Relaxed structures: Cr3Fe3GaBi

A uniaxial stress strained Cr3Fe3GaBi along [100]. Positive strain is tensile. Indices refer to the conventional cell of the ordered crystal (Pm). On the hexagonal axes of the simpler crystal in which Cr and Fe aren't told apart, [100] is of the type <11-20>. The atoms and the rest of the lattice relaxed, so that the only stress is the imposed one.

Cr3Fe3GaBi (Pm), -1.5% uniaxial strain along [100], spin-polarized, relaxed in PBEsol (VASP) (doubtful):
{"group": "Pm", "cell": {"a": 5.214, "b": 4.202, "c": 5.379, "beta": 118.21}, "sites": [["Bi", "1a", 0.3246, 0, 0.6412], ["Cr", "1a", 0.3264, 0, 0.1431], ["Cr", "1a", 0.8169, 0, 0.1484], ["Cr", "1b", 0.6995, 0.5, 0.8734], ["Fe", "1a", 0.8523, 0, 0.6881], ["Fe", "1b", 0.1472, 0.5, 0.8564], ["Fe", "1b", 0.1567, 0.5, 0.294], ["Ga", "1b", 0.6764, 0.5, 0.3554]]}

Cr3Fe3GaBi (Pm), -3% uniaxial strain along [100], spin-polarized, relaxed in PBEsol (VASP) (doubtful):
{"group": "Pm", "cell": {"a": 5.146, "b": 4.154, "c": 5.352, "beta": 113.74}, "sites": [["Bi", "1a", 0.3199, 0, 0.6253], ["Cr", "1a", 0.3698, 0, 0.1371], ["Cr", "1a", 0.8401, 0, 0.1319], ["Cr", "1b", 0.6734, 0.5, 0.8926], ["Fe", "1a", 0.8403, 0, 0.6741], ["Fe", "1b", 0.1256, 0.5, 0.8647], ["Fe", "1b", 0.1467, 0.5, 0.2985], ["Ga", "1b", 0.6842, 0.5, 0.3758]]}

Cr3Fe3GaBi (Pm), -4.5% uniaxial strain along [100], spin-polarized, relaxed in PBEsol (VASP) (doubtful):
{"group": "Pm", "cell": {"a": 5.067, "b": 4.156, "c": 5.352, "beta": 112.87}, "sites": [["Bi", "1a", 0.3197, 0, 0.6219], ["Cr", "1a", 0.3728, 0, 0.1346], ["Cr", "1a", 0.8402, 0, 0.1315], ["Cr", "1b", 0.6694, 0.5, 0.8952], ["Fe", "1a", 0.8413, 0, 0.6747], ["Fe", "1b", 0.1262, 0.5, 0.8655], ["Fe", "1b", 0.146, 0.5, 0.2976], ["Ga", "1b", 0.6844, 0.5, 0.379]]}

Cr3Fe3GaBi (Pm), -4.5% uniaxial strain along [100], other dimensions held, spin-polarized, relaxed in PBEsol (VASP):
{"group": "Pm", "cell": {"a": 5.064, "b": 4.197, "c": 5.311, "beta": 118.34}, "sites": [["Bi", "1a", 0.3208, 0, 0.6432], ["Cr", "1a", 0.3238, 0, 0.1462], ["Cr", "1a", 0.8225, 0, 0.1457], ["Cr", "1b", 0.7013, 0.5, 0.8717], ["Fe", "1a", 0.842, 0, 0.6819], ["Fe", "1b", 0.1555, 0.5, 0.299], ["Fe", "1b", 0.1555, 0.5, 0.8577], ["Ga", "1b", 0.6785, 0.5, 0.3546]]}
